Computed properties of Cd5ZnSTe5 (P3m1)

The starting structure is that of CdTe (P6_3mc), with 1/6 of the Te replaced by S and 1/6 of the Cd replaced by Zn in one ordered arrangement.

Method
Structure relaxed by r2SCAN in our DFT code. Also run on that structure: the hybrid HSE06 (our DFT code). Relaxed separately: PBEsol (GPAW).

Computing times, on virtual CPUs of a shared AMD EPYC server
Method | k-points | One run
r2SCAN (our DFT code) | 7×7×1 | 78 s on 1 CPU
r2SCAN (VASP) | 7×7×1 | not given
PBEsol (GPAW) | 7×7×1 | not given
r2SCAN+SOC (our DFT code) | 7×7×1 | 58 s on 4 CPUs
r2SCAN-L (VASP) | 7×7×1 | not given
r2SCANh (VASP) | 4×4×1 | not given
HSE06 (our DFT code) | 4×4×1 | 79 s on 2 CPUs
HSE06 (VASP) | 4×4×1 | not given
One run is the wall time to compute the 12-atom cell from scratch, at fixed geometry with those k-points, plus any analysis of its bands, orbitals and charges, which differs between methods. Semilocal runs correct the energies, forces and stresses of HSE06 (our DFT code) and HSE06 (VASP) for a coarse k-mesh, and a single run's time leaves them out.

Spin-orbit coupling is left out of the properties listed below, though the crystal holds Te. The formation energy's elemental references include the S8 molecule. The HSE06 k-mesh is coarse, which can put its gap about 0.1 eV off.

Properties
Band gap (eV): r2SCAN gives 0.77, HSE06 gives 1.16, PBEsol gives 0.31
Formation energy (eV/atom): r2SCAN gives −0.575, PBEsol gives −0.395
Volume per atom (Å³): r2SCAN gives 32.39, PBEsol gives 31.20
Harmonic-mean electron mass (m_e): r2SCAN gives 0.117, HSE06 gives 0.133, PBEsol gives 0.063

In r2SCAN the gap is direct; the valence edge is mainly Te p. PBEsol+U+SOC in our DFT code disagrees on the band gap, giving 0.00 eV.

Stability
At 0 K, the machine-learned potential PET-OMat-S+D3(BJ) finds no imaginary vibration in a supercell of 48 atoms.

Structure
The crystal is trigonal (P3m1). Its primitive cell in extended XYZ format, in Å:
12
Lattice="4.4964 0 0 -2.2482 3.894 0 0 0 22.2016" pbc="T T T"
S 2.248 1.298 13.815
Zn 0 2.596 7.554
Cd 0 2.596 0.027
Cd 2.248 1.298 3.918
Cd 2.248 1.298 11.274
Cd 0 2.596 14.449
Cd 2.248 1.298 18.343
Te 0 2.596 2.854
Te 2.248 1.298 6.754
Te 0 2.596 10.212
Te 0 2.596 17.289
Te 2.248 1.298 21.171